Rh7Al (Fm-3m)

Rh7Al was modelled from Ir7Al (Fm-3m) by replacing Ir by Rh.

Our DFT code relaxed the cell in r2SCAN, with our DFT code's soft PAW datasets, plane waves to 500 eV, Gaussian smearing of 0.1 eV. That geometry also served for the hybrid HSE06 (our DFT code). A copy was also relaxed with PBEsol (our DFT code).

Computing times, on virtual CPUs of a shared AMD EPYC server
Method | k-points | One run
r2SCAN (our DFT code) | 9×9×9 | 28 s on 1 CPU
PBEsol (our DFT code) | 9×9×9 | 14 s on 1 CPU
OFR2 (VASP) | 9×9×9 | not given
r2SCAN+rVV10 (VASP) | 9×9×9 | not given
HSE06 (our DFT code) | 7×7×7 | 73 s on 6 CPUs
One run is the wall time to compute the 8-atom cell from scratch, at fixed geometry with those k-points, plus any analysis of its bands, orbitals and charges, which differs between methods.

The resistivity is only the part that phonons cause in a perfect, ordered crystal, by the Boltzmann equation with harmonic phonons and no thermal expansion. In tests, half of 74 compounds measured 1.1 to 2 times r2SCAN's value, or 1.2 to 2.1 times PBEsol's, in part from their defects. A quarter measured more, carbides often several times as much, and a few about a third less than was computed. HSE06 tends to make a metal's bands too wide and its moments too large, so a GGA is often nearer to measurement. The density of states is a broadened average over interpolated bands, and can be 20% or more from the value at the Fermi level itself.

{"space_group": "Fm-3m (No. 225)", "abc_angstrom": [7.588, 7.588, 7.588], "angles": [90, 90, 90], "sites": [["Al", "4b", 0, 0, 0.5], ["Rh", "4a", 0, 0, 0], ["Rh", "24d", 0, 0.25, 0.25]]}

Formation energy (eV/atom): r2SCAN gives −0.285, PBEsol gives −0.269
Volume per atom (Å³): r2SCAN gives 13.66, PBEsol gives 13.47
Resistivity from phonons at 300 K (mean over directions), in μΩ cm: r2SCAN gives 8.1, PBEsol gives 7.9
Bulk modulus (GPa): PBEsol gives 274
Density of states at E_F (states/eV per atom): r2SCAN gives 0.94, HSE06 gives 0.82, PBEsol gives 0.95
Shear modulus (GPa): PBEsol gives 153

It has no band gap in r2SCAN, and the states at the Fermi level are mainly Rh d. It has none in HSE06 either.

At 0 K, r2SCAN finds no imaginary vibration in a supercell of 64 atoms.